Relaxed structures: RuCuAl4

In RuCuAl4, one Al atom in 16 (next to 1 Cu and 3 Ru) was replaced by Si, Ge or Pb. All runs used one cell of 24 atoms, in which the atoms and the lattice relaxed.

Si substituting for Al (next to 1 Cu and 3 Ru) in RuCuAl4 (R-3m), 1 in 16, relaxed in LDA (VASP):
{"group": "R3m", "cell": {"a": 7.96, "c": 20.484}, "sites": [["Al", "3a", 0, 0, 0.1305], ["Al", "3a", 0, 0, 0.3722], ["Al", "3a", 0, 0, 0.6213], ["Al", "9b", 0.002, 0.501, 0.6254], ["Al", "9b", 0.003, 0.5015, 0.378], ["Al", "9b", 0.0107, 0.5054, 0.871], ["Al", "9b", 0.0128, 0.5064, 0.1179], ["Cu", "3a", 0, 0, 0.0088], ["Cu", "9b", 0.1679, 0.3359, 0.3297], ["Ru", "3a", 0, 0, 0.4992], ["Ru", "9b", 0.0414, 0.5207, 0.5022], ["Si", "3a", 0, 0, 0.8958]]}

Ge substituting for Al (next to 1 Cu and 3 Ru) in RuCuAl4 (R-3m), 1 in 16, relaxed in LDA (VASP):
{"group": "R3m", "cell": {"a": 8.003, "c": 20.454}, "sites": [["Al", "3a", 0, 0, 0.1312], ["Al", "3a", 0, 0, 0.3729], ["Al", "3a", 0, 0, 0.6214], ["Al", "9b", 0.0026, 0.5013, 0.3775], ["Al", "9b", 0.0093, 0.5046, 0.8708], ["Al", "9b", 0.0112, 0.5056, 0.1187], ["Al", "9b", 0.1669, 0.3338, 0.9592], ["Cu", "3a", 0, 0, 0.0096], ["Cu", "9b", 0.168, 0.3361, 0.3298], ["Ge", "3a", 0, 0, 0.8941], ["Ru", "3a", 0, 0, 0.499], ["Ru", "9b", 0.0313, 0.5156, 0.5013]]}

Pb substituting for Al (next to 1 Cu and 3 Ru) in RuCuAl4 (R-3m), 1 in 16, relaxed in LDA (VASP):
{"group": "R3m", "cell": {"a": 8.076, "c": 20.605}, "sites": [["Al", "3a", 0, 0, 0.1284], ["Al", "3a", 0, 0, 0.3764], ["Al", "3a", 0, 0, 0.8574], ["Al", "9b", 0.0018, 0.5009, 0.8757], ["Al", "9b", 0.0035, 0.5017, 0.1251], ["Al", "9b", 0.1717, 0.3434, 0.9632], ["Al", "9b", 0.1733, 0.3467, 0.7083], ["Cu", "3a", 0, 0, 0.7448], ["Cu", "9b", 0.0002, 0.5001, 0.7526], ["Pb", "3a", 0, 0, 0.621], ["Ru", "3a", 0, 0, 0.2511], ["Ru", "9b", 0.1841, 0.3682, 0.5821]]}
